Computed properties of Nb6WMo5 (Immm)

The starting structure is a calculated one from the Alexandria database (agm006110807).

How was it computed?
The geometry is from r2SCAN (VASP, 450 eV cutoff) under symmetry constraints. Values from PBEsol (Quantum ESPRESSO) and the machine-learned potential PET-MAD-S 1.6 follow a separate relaxation.

Computing times, on virtual CPUs of a shared Intel Xeon server
Method | k-points | One run
r2SCAN (VASP) | 7×7×7 | not given
PBEsol (Quantum ESPRESSO) | 7×7×7 | 5.7 min on 16 CPUs
PET-MAD-S 1.6 | n/a | under 1 s on 1 CPU
One run is the wall time to compute the 12-atom cell from scratch, at fixed geometry with those k-points, plus any analysis of its bands, orbitals and charges, which differs between methods.

The density of states is a broadened average over interpolated bands, and can be 20% or more from the value at the Fermi level itself.

What does the calculation predict?
Method | Formation energy (eV/atom) | Volume per atom (Å³) | Bulk modulus (GPa) | Density of states within 0.4 eV of E_F (states/eV per atom)
r2SCAN | −0.120 | 16.71 | n/a | 0.67
PBEsol | −0.115 | 16.29 | n/a | 0.66
PET-MAD-S 1.6 | −0.078 | 16.89 | 150 | n/a

It has no band gap in r2SCAN, and the states at the Fermi level are mainly Mo d and Nb d.

What is known of its stability?
At 0 K, PET-MAD-S 1.6 finds no imaginary vibration in a supercell of 48 atoms.

Where are the atoms?
The crystal is orthorhombic (Immm). Its primitive cell in POSCAR format:
Nb6WMo5
1.0
-4.556 0 0
0 6.446 0
2.278 -3.223 -6.8265
Nb Mo W
6 5 1
Direct
0 0.2508 0
0 0.7492 0
0.667 0.9166 0.334
0.333 0.0834 0.666
0.667 0.4174 0.334
0.333 0.5826 0.666
0.5 0.5 0
0.834 0.834 0.668
0.166 0.166 0.332
0.1669 0.6669 0.3338
0.8331 0.3331 0.6662
0.5 0 0